Relaxed structures: EuH2C2O6

In EuH2C2O6, one C atom in 8 (site 1 of 3) was replaced by B or Si. All runs used one cell of 44 atoms, in which the atoms and the lattice relaxed.

EuH2C2O6 (Amm2), spin-polarized, relaxed in PBEsol (our DFT code):
{"group": "Amm2", "cell": {"a": 4.86, "b": 15.26, "c": 7.857}, "sites": [["C", "2a", 0, 0, 0.0959], ["C", "2a", 0, 0, 0.8979], ["C", "4e", 0.5, 0.2274, 0.8104], ["Eu", "4d", 0, 0.2083, 0.0019], ["H", "4d", 0, 0.0981, 0.3928], ["H", "4d", 0, 0.0984, 0.6026], ["O", "4d", 0, 0.0735, 0.1685], ["O", "4d", 0, 0.0736, 0.8261], ["O", "4d", 0, 0.1342, 0.4974], ["O", "4e", 0.5, 0.1832, 0.9507], ["O", "8f", 0.267, 0.2492, 0.748]]}

EuH2C2O6 (Amm2), spin-polarized, relaxed in r2SCAN (VASP):
{"group": "Amm2", "cell": {"a": 4.843, "b": 15.295, "c": 7.97}, "sites": [["C", "2a", 0, 0, 0.0953], ["C", "2a", 0, 0, 0.8997], ["C", "4e", 0.5, 0.2294, 0.8093], ["Eu", "4d", 0, 0.2078, 0.0008], ["H", "4d", 0, 0.0977, 0.3957], ["H", "4d", 0, 0.0979, 0.5997], ["O", "4d", 0, 0.0734, 0.1671], ["O", "4d", 0, 0.0735, 0.8285], ["O", "4d", 0, 0.1332, 0.4976], ["O", "4e", 0.5, 0.1881, 0.9524], ["O", "8f", 0.2656, 0.2492, 0.7473]]}

B substituting for C (site 1 of 3) in EuH2C2O6 (Amm2), 1 in 8, spin-polarized, relaxed in PBEsol (our DFT code):
{"group": "Imm2", "cell": {"a": 9.685, "b": 16.025, "c": 7.949}, "sites": [["B", "2a", 0, 0, 0.8254], ["C", "2a", 0, 0, 0.194], ["C", "2b", 0, 0.5, 0.3922], ["C", "2b", 0, 0.5, 0.589], ["C", "8e", 0.2498, 0.2651, 0.3014], ["Eu", "4d", 0, 0.2198, 0.9859], ["Eu", "4d", 0, 0.3008, 0.4912], ["H", "4d", 0, 0.113, 0.4275], ["H", "4d", 0, 0.1194, 0.6311], ["H", "4d", 0, 0.4036, 0.8902], ["H", "4d", 0, 0.4043, 0.0975], ["O", "4d", 0, 0.0728, 0.1973], ["O", "4d", 0, 0.0789, 0.8263], ["O", "4d", 0, 0.1507, 0.5226], ["O", "4d", 0, 0.3697, 0.9942], ["O", "4d", 0, 0.4299, 0.3207], ["O", "4d", 0, 0.43, 0.6607], ["O", "8e", 0.1309, 0.2469, 0.241], ["O", "8e", 0.1356, 0.2628, 0.7438], ["O", "8e", 0.2464, 0.1881, 0.9341]]}

B substituting for C (site 1 of 3) in EuH2C2O6 (Amm2), 1 in 8, spin-polarized, relaxed in r2SCAN (VASP):
{"group": "Imm2", "cell": {"a": 9.719, "b": 15.997, "c": 8.011}, "sites": [["B", "2a", 0, 0, 0.1735], ["C", "2a", 0, 0, 0.8108], ["C", "2b", 0, 0.5, 0.4136], ["C", "2b", 0, 0.5, 0.6092], ["C", "8e", 0.2492, 0.2661, 0.6977], ["Eu", "4d", 0, 0.2196, 0.0118], ["Eu", "4d", 0, 0.3003, 0.5075], ["H", "4d", 0, 0.11, 0.5708], ["H", "4d", 0, 0.1188, 0.3712], ["H", "4d", 0, 0.4045, 0.1075], ["H", "4d", 0, 0.4051, 0.9041], ["O", "4d", 0, 0.0729, 0.8075], ["O", "4d", 0, 0.0786, 0.1719], ["O", "4d", 0, 0.1482, 0.4788], ["O", "4d", 0, 0.371, 0.0056], ["O", "4d", 0, 0.4298, 0.6802], ["O", "4d", 0, 0.4299, 0.3419], ["O", "8e", 0.1316, 0.2471, 0.7592], ["O", "8e", 0.1354, 0.2605, 0.2544], ["O", "8e", 0.2491, 0.1878, 0.0643]]}

Si substituting for C (site 1 of 3) in EuH2C2O6 (Amm2), 1 in 8, spin-polarized, relaxed in PBEsol (our DFT code):
{"group": "Imm2", "cell": {"a": 9.697, "b": 15.623, "c": 7.92}, "sites": [["C", "2a", 0, 0, 0.1224], ["C", "2b", 0, 0.5, 0.3968], ["C", "2b", 0, 0.5, 0.594], ["C", "8e", 0.2496, 0.2304, 0.8094], ["Eu", "4d", 0, 0.2124, 0.0007], ["Eu", "4d", 0, 0.296, 0.5007], ["H", "4d", 0, 0.1074, 0.397], ["H", "4d", 0, 0.1155, 0.6072], ["H", "4d", 0, 0.4013, 0.8939], ["H", "4d", 0, 0.4013, 0.1015], ["O", "4d", 0, 0.0729, 0.1902], ["O", "4d", 0, 0.0913, 0.8043], ["O", "4d", 0, 0.1464, 0.496], ["O", "4d", 0, 0.3661, 0.9976], ["O", "4d", 0, 0.428, 0.3257], ["O", "4d", 0, 0.4282, 0.6658], ["O", "8e", 0.1326, 0.2537, 0.2447], ["O", "8e", 0.1346, 0.2573, 0.7515], ["O", "8e", 0.2478, 0.1864, 0.9482], ["Si", "2a", 0, 0, 0.883]]}

Si substituting for C (site 1 of 3) in EuH2C2O6 (Amm2), 1 in 8, spin-polarized, relaxed in r2SCAN (VASP):
{"group": "Imm2", "cell": {"a": 9.696, "b": 15.625, "c": 7.981}, "sites": [["C", "2a", 0, 0, 0.8791], ["C", "2b", 0, 0.5, 0.4058], ["C", "2b", 0, 0.5, 0.6016], ["C", "8e", 0.2493, 0.2694, 0.6911], ["Eu", "4d", 0, 0.2132, 0], ["Eu", "4d", 0, 0.2966, 0.5013], ["H", "4d", 0, 0.1067, 0.6004], ["H", "4d", 0, 0.1145, 0.395], ["H", "4d", 0, 0.4022, 0.1045], ["H", "4d", 0, 0.4025, 0.9007], ["O", "4d", 0, 0.073, 0.8109], ["O", "4d", 0, 0.0909, 0.1926], ["O", "4d", 0, 0.145, 0.5033], ["O", "4d", 0, 0.3677, 0.0024], ["O", "4d", 0, 0.4281, 0.673], ["O", "4d", 0, 0.4282, 0.3343], ["O", "8e", 0.1325, 0.2534, 0.758], ["O", "8e", 0.1343, 0.2564, 0.2466], ["O", "8e", 0.2482, 0.3125, 0.5516], ["Si", "2a", 0, 0, 0.1153]]}
